Relaxed structures: BaBiO3

A uniaxial stress strained BaBiO3 along [001]. Positive strain is tensile. The atoms and the rest of the lattice relaxed, so that the only stress is the imposed one.

BaBiO3 (C2/m), relaxed in LDA (SIESTA):
{"group": "C2/m", "cell": {"a": 10.579, "b": 6.099, "c": 6.202, "beta": 125.29}, "sites": [["Ba", "4i", 0.2487, 0, 0.7387], ["Bi", "2a", 0, 0, 0], ["Bi", "2d", 0, 0.5, 0.5], ["O", "4i", 0.2423, 0.5, 0.8284], ["O", "8j", 0.0499, 0.2539, 0.3087]]}

BaBiO3 (C2/m), +1.5% uniaxial strain along [001], relaxed in r2SCAN (VASP):
{"group": "C2/m", "cell": {"a": 10.678, "b": 6.119, "c": 6.308, "beta": 125.84}, "sites": [["Ba", "4i", 0.2484, 0, 0.7429], ["Bi", "2a", 0, 0, 0], ["Bi", "2d", 0, 0.5, 0.5], ["O", "4i", 0.2397, 0.5, 0.8148], ["O", "8j", 0.0407, 0.2566, 0.3033]]}

BaBiO3 (C2/m), +1.5% uniaxial strain along [001], relaxed in LDA (SIESTA):
{"group": "C2/m", "cell": {"a": 10.603, "b": 6.06, "c": 6.295, "beta": 125.78}, "sites": [["Ba", "4i", 0.2485, 0, 0.7396], ["Bi", "2a", 0, 0, 0], ["Bi", "2d", 0, 0.5, 0.5], ["O", "4i", 0.2421, 0.5, 0.8306], ["O", "8j", 0.05, 0.2533, 0.3098]]}

BaBiO3 (C2/m), +3% uniaxial strain along [001], relaxed in r2SCAN (VASP):
{"group": "C2/m", "cell": {"a": 10.709, "b": 6.086, "c": 6.401, "beta": 126.32}, "sites": [["Ba", "4i", 0.2478, 0, 0.7435], ["Bi", "2a", 0, 0, 0], ["Bi", "2d", 0, 0.5, 0.5], ["O", "4i", 0.2397, 0.5, 0.8161], ["O", "8j", 0.0408, 0.2557, 0.3047]]}

BaBiO3 (C2/m), +3% uniaxial strain along [001], relaxed in LDA (SIESTA):
{"group": "C2/m", "cell": {"a": 10.629, "b": 6.024, "c": 6.388, "beta": 126.25}, "sites": [["Ba", "4i", 0.2482, 0, 0.7403], ["Bi", "2a", 0, 0, 0], ["Bi", "2d", 0, 0.5, 0.5], ["O", "4i", 0.242, 0.5, 0.8322], ["O", "8j", 0.05, 0.2526, 0.3109]]}

BaBiO3 (C2/m), +4.5% uniaxial strain along [001], relaxed in r2SCAN (VASP):
{"group": "C2/m", "cell": {"a": 10.742, "b": 6.054, "c": 6.494, "beta": 126.79}, "sites": [["Ba", "4i", 0.247, 0, 0.7439], ["Bi", "2a", 0, 0, 0], ["Bi", "2d", 0, 0.5, 0.5], ["O", "4i", 0.2398, 0.5, 0.8169], ["O", "8j", 0.0407, 0.2548, 0.306]]}

BaBiO3 (C2/m), +4.5% uniaxial strain along [001], relaxed in PBEsol (GPAW):
{"group": "C2/m", "cell": {"a": 10.691, "b": 6.023, "c": 6.47, "beta": 126.75}, "sites": [["Ba", "4i", 0.2473, 0, 0.7431], ["Bi", "2a", 0, 0, 0], ["Bi", "2d", 0, 0.5, 0.5], ["O", "4i", 0.2405, 0.5, 0.8202], ["O", "8j", 0.0423, 0.254, 0.3065]]}

BaBiO3 (C2/m), +4.5% uniaxial strain along [001], relaxed in LDA (SIESTA):
{"group": "C2/m", "cell": {"a": 10.656, "b": 5.991, "c": 6.481, "beta": 126.68}, "sites": [["Ba", "4i", 0.2477, 0, 0.7407], ["Bi", "2a", 0, 0, 0], ["Bi", "2d", 0, 0.5, 0.5], ["O", "4i", 0.2418, 0.5, 0.8333], ["O", "8j", 0.05, 0.2518, 0.3121]]}

BaBiO3 (C2/m), +4.5% uniaxial strain along [001], other dimensions held, relaxed in r2SCAN (VASP):
{"group": "C2/m", "cell": {"a": 10.812, "b": 6.156, "c": 6.494, "beta": 126.53}, "sites": [["Ba", "4i", 0.2467, 0, 0.7421], ["Bi", "2a", 0, 0, 0], ["Bi", "2d", 0, 0.5, 0.5], ["O", "4i", 0.2397, 0.5, 0.8143], ["O", "8j", 0.0399, 0.2557, 0.3048]]}

BaBiO3 (C2/m), +4.5% uniaxial strain along [001], other dimensions held, relaxed in PBEsol (GPAW):
{"group": "C2/m", "cell": {"a": 10.768, "b": 6.127, "c": 6.47, "beta": 126.5}, "sites": [["Ba", "4i", 0.247, 0, 0.7412], ["Bi", "2a", 0, 0, 0], ["Bi", "2d", 0, 0.5, 0.5], ["O", "4i", 0.2404, 0.5, 0.8176], ["O", "8j", 0.0415, 0.2549, 0.3055]]}

BaBiO3 (C2/m), +4.5% uniaxial strain along [001], other dimensions held, relaxed in LDA (SIESTA):
{"group": "C2/m", "cell": {"a": 10.742, "b": 6.099, "c": 6.481, "beta": 126.49}, "sites": [["Ba", "4i", 0.2477, 0, 0.7388], ["Bi", "2a", 0, 0, 0], ["Bi", "2d", 0, 0.5, 0.5], ["O", "4i", 0.2419, 0.5, 0.8317], ["O", "8j", 0.0497, 0.2527, 0.3113]]}
